Crystal record: V3Ni2GeSi4 (Amm2)

V3Ni2GeSi4 was derived from Co3Ni2GeSi4 (Amm2; itself made from CoSi by substitution) by replacing Co by Ir, then replacing Ir by V.

Method
Structure relaxed by r2SCAN in the program VASP. Relaxed separately: PBEsol (VASP).

Computing times, on virtual CPUs of a shared Intel Xeon server
Method | k-points | One run
r2SCAN (VASP) | 11×8×8 | 3.5 min on 16 CPUs
PBEsol (VASP) | 11×8×8 | 2 min on 6 CPUs
One run is the wall time to compute the 10-atom cell from scratch, at fixed geometry with those k-points, plus any analysis of its bands, orbitals and charges, which differs between methods.

The cell's proportions changed by 54% as it relaxed. The properties listed below are for a state with no moment on Ni. The density of states is a broadened average over interpolated bands, and can be 20% or more from the value at the Fermi level itself.

Structure
The crystal is orthorhombic (Amm2). Its primitive cell in extended XYZ format, in Å:
10
Lattice="-3.4084 0 0 0 3.4912 0 0 -1.7456 -10.5028" pbc="T T T"
Si -1.704 1.746 -0.032
Si -1.704 1.746 -8.348
Si -1.704 0 -6.461
Si -1.704 0 -1.814
V 0 1.746 -10.23
V 0 0 -4.62
V 0 1.746 -2.076
Ni 0 0 -8.284
Ni 0 1.746 -6.621
Ge -1.704 1.746 -4.028

Properties
Formation energy (eV/atom): r2SCAN gives −0.296, PBEsol gives −0.392
Volume per atom (Å³): r2SCAN gives 12.50, PBEsol gives 12.40
Density of states at E_F (states/eV per atom): r2SCAN gives 0.59, PBEsol gives 0.67

It has no band gap in r2SCAN, and the states at the Fermi level are mainly V d and Ni d. The machine-learned potential SevenNet-0 has no result, as it relaxes the crystal to another structure.